Relaxed structures: InGa3Sb4

One point defect at a time was put into InGa3Sb4: Ga vacancy (site 2 of 3); Sb-on-In antisite; Sb vacancy (site 2 of 4). The perfect cell has 32 atoms. Its lattice was held, and the atoms relaxed.

A neutral Ga vacancy (site 2 of 3) in InGa3Sb4 (Pm), 32-atom cell, relaxed in r2SCAN:
31
Lattice="-7.2492 0 7.6254 7.2548 0 7.6307 -7.252 8.7872 -0.0026" pbc="T T T"
Ga -0.062 0.012 1.262
Sb -2.677 4.403 1.257
Sb -6.317 6.59 2.437
Ga -3.613 2.154 2.486
Ga -3.652 6.59 2.51
Sb -2.846 2.202 5.092
In -0.016 2.199 5.075
In -7.361 6.59 5.067
Sb -2.842 6.59 5.079
Ga -10.867 8.732 6.348
Sb -6.286 4.415 6.493
Ga -3.624 4.414 6.472
Sb 0.976 4.428 6.454
Sb -6.286 8.766 6.493
Ga -3.624 8.767 6.472
Ga -0.06 4.381 8.89
Sb -9.926 8.778 8.882
Ga -7.235 4.503 8.982
Sb -2.721 4.546 9.014
Sb -2.721 8.635 9.014
Ga -7.235 8.677 8.982
Sb -6.297 2.207 10.051
Ga -3.61 2.24 10.114
Sb 0.955 2.186 10.053
Sb -5.936 6.59 10.057
In -7.269 6.59 12.541
Sb -2.917 6.59 12.475
Sb -2.843 2.191 12.72
In -0.013 2.195 12.703
Ga -3.612 4.449 13.979
Sb -6.274 8.753 14.08

A neutral Ga vacancy (site 2 of 3) in InGa3Sb4 (Pm), 32-atom cell, relaxed in PBEsol:
31
Lattice="-7.2108 0 7.5975 7.2125 0 7.5991 -7.2117 8.7543 -0.0008" pbc="T T T"
Sb -2.655 4.388 1.249
Ga -7.31 8.751 1.262
Sb -6.282 6.566 2.432
Ga -3.583 2.141 2.469
Ga -3.631 6.566 2.5
In -7.36 6.566 5.042
Sb -2.838 2.198 5.073
In -0.015 2.192 5.055
Sb -2.821 6.566 5.057
Ga -10.793 8.679 6.312
Sb 0.973 4.417 6.434
Sb -6.252 4.412 6.474
Ga -3.596 4.401 6.466
Sb -6.252 8.719 6.474
Ga -3.596 8.73 6.466
Sb -9.865 8.743 8.846
Ga -0.098 4.381 8.861
Ga -7.183 4.498 8.972
Sb -2.754 4.599 9.027
Sb -2.754 8.532 9.027
Ga -7.183 8.634 8.972
Sb -6.263 2.187 10.005
Sb 0.949 2.191 10.005
Sb -5.794 6.566 10.016
Ga -3.582 2.236 10.068
Sb -2.952 6.566 12.325
In -7.221 6.566 12.466
Sb -2.837 2.179 12.671
In -0.014 2.185 12.653
Ga -3.581 4.452 13.911
Sb -6.238 8.714 14.031

A neutral Sb-on-In antisite in InGa3Sb4 (Pm), 32-atom cell, relaxed in r2SCAN:
32
Lattice="-7.2492 0 7.6254 7.2548 0 7.6307 -7.252 8.7872 -0.0026" pbc="T T T"
Ga -0.011 0.025 1.269
Sb -2.682 4.378 1.268
Sb -6.222 6.59 2.285
Ga -3.621 2.194 2.508
Ga -3.571 6.59 2.474
Sb -2.844 2.187 5.067
In -0.029 2.161 5.058
Sb -10.265 6.59 5.097
Sb -7.271 6.59 5.051
Sb -2.828 6.59 5.055
Ga -3.662 0.029 6.404
Ga -3.562 4.396 6.388
Ga -3.562 8.785 6.388
Sb 1.034 0.036 6.531
Sb -6.218 4.358 6.528
Sb 0.942 4.357 6.462
Sb -2.68 0.015 8.896
Ga -7.263 4.401 8.94
Sb -2.683 4.399 8.916
Ga -0.009 4.369 8.897
Ga -7.263 8.78 8.94
Sb -2.683 8.782 8.916
Sb -6.293 2.196 10.066
Ga -3.618 2.2 10.136
Sb 0.959 2.197 10.068
Sb -6.307 6.59 10.088
Ga -3.632 6.59 10.133
Sb -2.842 2.206 12.695
In -0.027 2.232 12.686
In -7.252 6.59 12.724
Ga -3.659 4.364 14.032
Sb 0.944 0.037 14.09

A neutral Sb-on-In antisite in InGa3Sb4 (Pm), 32-atom cell, relaxed in PBEsol:
32
Lattice="-7.2108 0 7.5975 7.2125 0 7.5991 -7.2117 8.7543 -0.0008" pbc="T T T"
Ga -0.02 0.036 1.268
Sb -2.682 4.371 1.275
Sb -6.228 6.566 2.302
Ga -3.597 2.186 2.492
Ga -3.572 6.566 2.482
Sb -2.838 2.187 5.038
In -0.033 2.18 5.035
Sb -2.823 6.566 5.036
Sb -10.197 6.566 5.06
Sb -7.233 6.566 5.054
Ga -3.601 0.035 6.378
Ga -3.547 4.382 6.353
Sb 0.964 4.352 6.447
Ga -3.547 8.75 6.353
Sb 1.011 0.054 6.51
Sb -6.201 4.323 6.509
Sb -2.681 0.006 8.873
Sb 4.532 0.006 8.868
Ga -0.019 4.341 8.866
Ga -7.236 4.4 8.918
Sb -2.68 4.371 8.867
Ga -7.236 8.731 8.918
Sb -6.26 2.2 10.022
Sb 0.952 2.177 10.023
Ga -3.597 2.191 10.09
Sb -6.254 6.566 10.06
Ga -3.583 6.566 10.068
Sb -2.838 2.19 12.636
In -0.032 2.197 12.633
In -7.213 6.566 12.682
Sb 0.965 0.025 14.045
Ga -3.6 4.343 13.976

A neutral Sb vacancy (site 2 of 4) in InGa3Sb4 (Pm), 32-atom cell, relaxed in r2SCAN:
31
Lattice="-7.2492 0 7.6254 7.2548 0 7.6307 -7.252 8.7872 -0.0026" pbc="T T T"
Sb -2.574 4.4 1.345
Ga -7.122 8.7 1.314
Ga -3.533 2.165 2.513
Ga -3.669 6.59 2.519
Sb -6.351 6.59 2.784
Sb -2.698 6.59 5.047
In 0.107 2.091 5.099
Sb -2.738 2.247 5.085
In -10.143 6.59 5.071
Sb -6.332 4.81 6.296
Sb -6.332 8.371 6.296
Ga -3.428 0.056 6.447
Ga -3.671 4.459 6.362
Ga -3.671 8.722 6.362
Sb -6.099 0.044 6.489
Sb 1.153 4.349 6.492
Sb 4.681 0.009 8.84
Ga -7.127 4.426 8.835
Sb -2.571 4.385 8.837
Ga -7.127 8.755 8.835
Ga 0.133 4.481 8.945
Sb -9.823 8.781 8.97
Sb -6.207 2.196 10.03
Sb 1.045 2.198 10.033
Ga -3.53 2.229 10.141
Sb -6.115 6.59 10.066
Ga -3.428 6.59 10.074
Sb -2.735 2.147 12.713
In 0.11 2.303 12.727
In -7.13 6.59 12.715
Ga -3.425 4.338 14.075

A neutral Sb vacancy (site 2 of 4) in InGa3Sb4 (Pm), 32-atom cell, relaxed in PBEsol:
31
Lattice="-7.2108 0 7.5975 7.2125 0 7.5991 -7.2117 8.7543 -0.0008" pbc="T T T"
Ga -7.084 8.657 1.32
Sb -2.568 4.394 1.36
Ga -3.522 2.147 2.502
Ga -3.691 6.566 2.533
Sb -6.378 6.566 2.861
In -9.906 6.566 5.047
Sb -2.689 6.566 5.029
In 0.116 2.107 5.089
Sb -2.724 2.252 5.063
Sb -6.363 4.834 6.225
Sb -6.363 8.297 6.225
Ga -3.698 4.45 6.327
Ga -3.698 8.681 6.327
Ga -3.366 0.043 6.422
Sb -6.036 0.024 6.475
Sb 1.176 4.353 6.476
Sb 4.644 0.011 8.783
Ga -7.092 4.424 8.788
Sb -2.568 4.366 8.782
Ga -7.092 8.708 8.788
Ga 0.128 4.475 8.919
Sb -9.779 8.738 8.958
Sb -6.188 2.194 9.987
Sb 1.024 2.183 9.988
Sb -6.062 6.566 10.03
Ga -3.38 6.566 10.046
Ga -3.521 2.23 10.1
Sb -2.723 2.126 12.661
In 0.117 2.27 12.687
In -7.087 6.566 12.662
Ga -3.365 4.334 14.02
